Relaxed structures: GaBAs2

Biaxial strain was applied to GaBAs2 in the (10-10) plane. Positive strain is tensile. Indices refer to the conventional cell of the ordered crystal (R3m). On the cubic axes of the simpler crystal in which B and Ga aren't told apart, (10-10) is of the type {211}. The atoms and the rest of the lattice relaxed, so that the only stress is the imposed one.

GaBAs2 (R3m), -1% biaxial strain in the (10-10) plane, relaxed in PBEsol (GPAW):
{"group": "Cm", "cell": {"a": 6.428, "b": 3.654, "c": 6.469, "beta": 109.51}, "sites": [["As", "2a", 0.366, 0, 0.0981], ["As", "2a", 0.3858, 0.5, 0.6597], ["B", "2a", 0.4985, 0.5, 0.9961], ["Ga", "2a", 0.4997, 0, 0.496]]}

GaBAs2 (R3m), +1% biaxial strain in the (10-10) plane, relaxed in PBEsol (GPAW):
{"group": "Cm", "cell": {"a": 6.358, "b": 3.727, "c": 6.567, "beta": 108.68}, "sites": [["As", "2a", 0.3661, 0, 0.0987], ["As", "2a", 0.3878, 0.5, 0.6607], ["B", "2a", 0.4983, 0.5, 0.9945], ["Ga", "2a", 0.4978, 0, 0.4961]]}

GaBAs2 (R3m), +2% biaxial strain in the (10-10) plane, relaxed in PBEsol (GPAW):
{"group": "Cm", "cell": {"a": 6.321, "b": 3.764, "c": 6.615, "beta": 108.26}, "sites": [["As", "2a", 0.3661, 0, 0.0988], ["As", "2a", 0.389, 0.5, 0.6613], ["B", "2a", 0.4981, 0.5, 0.9938], ["Ga", "2a", 0.4969, 0, 0.4961]]}

GaBAs2 (R3m), +2% biaxial strain in the (10-10) plane, other dimensions held, relaxed in PBEsol (GPAW):
{"group": "Cm", "cell": {"a": 6.392, "b": 3.764, "c": 6.634, "beta": 108.73}, "sites": [["As", "2a", 0.3662, 0, 0.0989], ["As", "2a", 0.3881, 0.5, 0.6606], ["B", "2a", 0.4982, 0.5, 0.9935], ["Ga", "2a", 0.4976, 0, 0.497]]}
